Relaxed structures: Ba3In2O6

In Ba3In2O6, every In atom was replaced by Ga or Tl. Each began in the structure of Ba3In2O6, and the atoms and the lattice relaxed within its symmetry.

Ba3In2O6 (I4/mmm), relaxed in MS1 (VASP):
{"group": "I4/mmm", "cell": {"a": 4.226, "c": 21.704}, "sites": [["Ba", "2a", 0, 0, 0], ["Ba", "4e", 0, 0, 0.1833], ["In", "4e", 0, 0, 0.3974], ["O", "4e", 0, 0, 0.3009], ["O", "8g", 0, 0.5, 0.0839]]}

Ba3Ga2O6 (I4/mmm), unstable to distortion according to a learned potential, relaxed in MS1 (VASP):
{"group": "I4/mmm", "cell": {"a": 3.99, "c": 21.623}, "sites": [["Ba", "2a", 0, 0, 0], ["Ba", "4e", 0, 0, 0.1817], ["Ga", "4e", 0, 0, 0.3938], ["O", "4e", 0, 0, 0.3076], ["O", "8g", 0, 0.5, 0.0875]]}

Ba3Tl2O6 (I4/mmm), unstable to distortion according to a learned potential, relaxed in MS1 (VASP):
{"group": "I4/mmm", "cell": {"a": 4.377, "c": 21.527}, "sites": [["Ba", "2a", 0, 0, 0], ["Ba", "4e", 0, 0, 0.1823], ["O", "4e", 0, 0, 0.2972], ["O", "8g", 0, 0.5, 0.083], ["Tl", "4e", 0, 0, 0.3985]]}

Ba3Ga2O6 (I4/mmm), held on the lattice of Ba3In2O6, relaxed in r2SCAN (our DFT code):
{"group": "I4/mmm", "cell": {"a": 4.203, "c": 21.655}, "sites": [["Ba", "2a", 0, 0, 0], ["Ba", "4e", 0, 0, 0.1796], ["Ga", "4e", 0, 0, 0.3935], ["O", "4e", 0, 0, 0.3083], ["O", "8g", 0, 0.5, 0.0884]]}

Ba3Ga2O6 (I4/mmm), held on the lattice of Ba3In2O6, relaxed in PBEsol (our DFT code):
{"group": "I4/mmm", "cell": {"a": 4.186, "c": 21.417}, "sites": [["Ba", "2a", 0, 0, 0], ["Ba", "4e", 0, 0, 0.1796], ["Ga", "4e", 0, 0, 0.3934], ["O", "4e", 0, 0, 0.3071], ["O", "8g", 0, 0.5, 0.0882]]}
